Magnetic moments of Sr2LaNiO5 (Cmc21)

The starting structure is that of Ba2NdAlO5 (P21), with Al replaced by Ni, Ba replaced by Sr, and Nd replaced by La.

VASP relaxed the atoms and the lattice in PBE+U, with PBE PAW potentials (O, Ni_pv, Sr_sv, La), a 520 eV cutoff, Gaussian smearing of 0.05 eV, U = 6.2 eV on Ni d and 4×4×4 k-points along the computed cell's own vectors. r2SCAN was run once at that geometry, with no U, from the same starting spins. The spins are collinear and spin–orbit coupling is left out, so no moment has an orbital part. An atom's moment is the part within a sphere round it, so the atoms' moments needn't add up to the cell's. In a test, such moments on V to Ni lay typically 0.2 to 0.4 μB from measured ordered moments. In a test, a search of spin orders like the one below ended with antiparallel spins for three in four known antiferromagnets, and with parallel ones for seven in eight ferromagnets.

Computing times, on virtual CPUs of a shared server
Method | k-points | Work | Runs | Total CPU time
PBE+U (VASP) | 4×4×4 | 1 cell of 18 atoms, relaxed | 10 | 5.6 h
r2SCAN (VASP) | 4×4×4 | 1 cell of 18 atoms, fixed geometry | 1 | 1.8 h
A total includes any relaxation, mostly from another method's geometry, and further runs for band edges, spin states, other properties or references, whose cells and meshes can differ.

The PBE+U formation energy is against the pure elements, each relaxed by the same method but with no U on Ni. It includes the fitted corrections of Wang et al. (2021) that the Materials Project uses: −0.687 eV for each O and −2.541 eV for each Ni. In a test on known compounds, such values lay typically 0.05 eV per atom from measured enthalpies, and over 0.18 in one case of ten. It doesn't show whether the crystal is stable against other compounds.

Property | Method and value
Net spin moment of the 18-atom cell | PBE+U gives 0.00 μB, r2SCAN gives 0.00 μB
Formation energy | PBE+U gives −2.698 eV/atom
Volume | PBE+U gives 16.76 Å³ per atom

In PBE+U the state given has antiparallel spins that cancel, and a gap at the computed k-points. Its spins started with sizes of 1 μB on Ni. The crystal was first relaxed from a start with parallel spins, and one other pattern of signs was then tried at that geometry. That lay 2 meV per atom of Ni below the first state, so it was relaxed in its turn and is the one given. The first had parallel spins, with a net moment of 6.00 μB for this cell. So small a difference leaves the true order open. The relaxation kept the symmetry of the atoms and their starting spins. Any distortions of under 0.02 Å were then averaged out. The crystal started in the space group P21 and ended in Cmc21. That change may belong to this one state at 0 K, and need not be seen in a sample.

The crystal is orthorhombic (Cmc21). Its 18-atom cell in JSON:
{"lattice_angstrom": [[7.6814, 0.0, -0.051], [0.0, 5.8643, 0.0], [-3.7153, 0.0, 6.7234]], "species": ["O", "O", "O", "O", "O", "O", "O", "O", "O", "O", "Ni", "Ni", "Sr", "Sr", "Sr", "Sr", "La", "La"], "fractional": [[0.4961, 0.511, 0.5039], [0.0979, 0.3101, 0.3008], [0.7021, 0.3493, 0.2979], [0.3008, 0.8101, 0.0979], [0.9021, 0.8101, 0.6992], [0.8191, 0.8987, 0.1809], [0.5039, 0.011, 0.4961], [0.1809, 0.3987, 0.8191], [0.6992, 0.3101, 0.9021], [0.2979, 0.8493, 0.7021], [0.1697, 0.721, 0.8303], [0.8303, 0.221, 0.1697], [0.8249, 0.2515, 0.659], [0.341, 0.2515, 0.1751], [0.1751, 0.7515, 0.341], [0.659, 0.7515, 0.8249], [0.3537, 0.249, 0.6463], [0.6463, 0.749, 0.3537]]}

Spin moments in μB, in the same order of atoms:
PBE+U: −0.02 −0.17 −0.18 0.17 0.17 −0.17 0.02 0.17 −0.17 0.18 2.07 −2.07 0.00 0.00 0.00 0.00 0.00 0.00
r2SCAN: −0.02 −0.21 −0.22 0.21 0.21 −0.20 0.02 0.20 −0.21 0.22 1.92 −1.92 0.00 0.00 0.00 0.00 0.00 0.00